Relaxed structures: MgSn4Se5

In MgSn4Se5, every Mg atom was replaced by Ca, Zn, Cd or Hg. Each began in the structure of MgSn4Se5, and the atoms and the lattice relaxed within its symmetry.

MgSn4Se5 (R-3m), relaxed in PBEsol (VASP):
{"group": "R-3m", "cell": {"a": 4.15, "c": 50.909}, "sites": [["Mg", "3a", 0, 0, 0], ["Se", "3b", 0, 0, 0.5], ["Se", "6c", 0, 0, 0.098], ["Se", "6c", 0, 0, 0.3049], ["Sn", "6c", 0, 0, 0.2009], ["Sn", "6c", 0, 0, 0.3972]]}

CaSn4Se5 (R-3m), relaxed in PBEsol (VASP):
{"group": "R-3m", "cell": {"a": 4.208, "c": 51.737}, "sites": [["Ca", "3a", 0, 0, 0], ["Se", "3b", 0, 0, 0.5], ["Se", "6c", 0, 0, 0.1001], ["Se", "6c", 0, 0, 0.3009], ["Sn", "6c", 0, 0, 0.1999], ["Sn", "6c", 0, 0, 0.4001]]}

ZnSn4Se5 (R-3m), unstable to distortion according to a learned potential, relaxed in PBEsol (VASP):
{"group": "R-3m", "cell": {"a": 4.121, "c": 50.31}, "sites": [["Se", "3b", 0, 0, 0.5], ["Se", "6c", 0, 0, 0.0969], ["Se", "6c", 0, 0, 0.3065], ["Sn", "6c", 0, 0, 0.2016], ["Sn", "6c", 0, 0, 0.3955], ["Zn", "3a", 0, 0, 0]]}

CdSn4Se5 (R-3m), relaxed in PBEsol (VASP):
{"group": "R-3m", "cell": {"a": 4.183, "c": 50.64}, "sites": [["Cd", "3a", 0, 0, 0], ["Se", "3b", 0, 0, 0.5], ["Se", "6c", 0, 0, 0.0984], ["Se", "6c", 0, 0, 0.3034], ["Sn", "6c", 0, 0, 0.2008], ["Sn", "6c", 0, 0, 0.3978]]}

HgSn4Se5 (R-3m), unstable to distortion according to a learned potential, relaxed in PBEsol (VASP):
{"group": "R-3m", "cell": {"a": 4.199, "c": 50.344}, "sites": [["Hg", "3a", 0, 0, 0], ["Se", "3b", 0, 0, 0.5], ["Se", "6c", 0, 0, 0.0987], ["Se", "6c", 0, 0, 0.3019], ["Sn", "6c", 0, 0, 0.2008], ["Sn", "6c", 0, 0, 0.3977]]}

CdSn4Se5 (R-3m), held on the lattice of MgSn4Se5, relaxed in r2SCAN (VASP):
{"group": "R-3m", "cell": {"a": 4.183, "c": 51.589}, "sites": [["Cd", "3a", 0, 0, 0], ["Se", "3b", 0, 0, 0.5], ["Se", "6c", 0, 0, 0.0985], ["Se", "6c", 0, 0, 0.3032], ["Sn", "6c", 0, 0, 0.2008], ["Sn", "6c", 0, 0, 0.3978]]}

CdSn4Se5 (R-3m), held on the lattice of MgSn4Se5, relaxed in PBEsol (VASP):
{"group": "R-3m", "cell": {"a": 4.15, "c": 50.91}, "sites": [["Cd", "3a", 0, 0, 0], ["Se", "3b", 0, 0, 0.5], ["Se", "6c", 0, 0, 0.0985], ["Se", "6c", 0, 0, 0.3033], ["Sn", "6c", 0, 0, 0.2008], ["Sn", "6c", 0, 0, 0.3978]]}
